Relaxed structures: Nb2CS2

The amount of N in a sheet of Nb2CS2 was varied, by putting it in place of one C atom in cells of 35 and 20 atoms. In each cell the atoms and the in-plane lattice relaxed.

N substituting for C in a sheet of Nb2CS2, 14.3% N, relaxed in PBEsol (Quantum ESPRESSO):
35
Lattice="-6.4889 5.6196 0 -1.6222 -8.4294 0 0 0 18.6504" pbc="T T F"
S -4.88 -4.671 6.515
S -1.626 -4.7 6.515
S -6.496 -1.876 6.522
S -3.227 -1.868 6.515
S -4.867 0.937 6.506
S -1.616 0.932 6.522
S -6.488 3.754 6.522
Nb -4.868 -0.939 8.136
Nb -6.49 1.876 8.136
Nb -3.242 1.873 8.136
Nb -1.615 -6.526 8.155
Nb -6.466 -3.768 8.155
Nb -3.244 -3.746 8.157
Nb -1.652 -0.946 8.155
C -3.25 -5.616 9.328
C -4.861 -2.807 9.328
C -1.623 -2.816 9.328
C -6.489 0.006 9.322
C -3.25 -0.003 9.322
N 0 0 9.325
C -4.862 2.806 9.322
Nb -4.869 -4.683 10.515
Nb -1.621 -4.685 10.515
Nb -6.459 -1.864 10.495
Nb -3.243 -1.871 10.515
Nb -4.867 0.937 10.493
Nb -1.645 0.958 10.495
Nb -6.496 3.716 10.495
S -1.623 -6.564 12.129
S -6.495 -3.742 12.129
S -3.244 -3.746 12.145
S -4.884 -0.942 12.135
S -1.615 -0.934 12.129
S -6.485 1.891 12.135
S -3.231 1.861 12.135

N substituting for C in a sheet of Nb2CS2, 25% N, relaxed in PBEsol (Quantum ESPRESSO):
20
Lattice="6.4979 0 0 -3.2489 5.6273 0 0 0 18.6504" pbc="T T F"
S 1.609 0.929 6.534
S 4.889 0.929 6.534
S 0 3.752 6.51
S 3.249 3.77 6.534
Nb 3.249 1.876 8.111
Nb 0 1.937 8.163
Nb -1.572 4.659 8.163
Nb 1.572 4.659 8.163
N 0 0 9.325
C 3.249 0 9.325
C -1.624 2.814 9.325
C 1.624 2.814 9.325
Nb 1.677 0.968 10.488
Nb 4.821 0.968 10.488
Nb 3.249 3.691 10.488
Nb 0 3.752 10.54
S 0 1.858 12.116
S 3.249 1.876 12.14
S -1.64 4.698 12.116
S 1.64 4.698 12.116
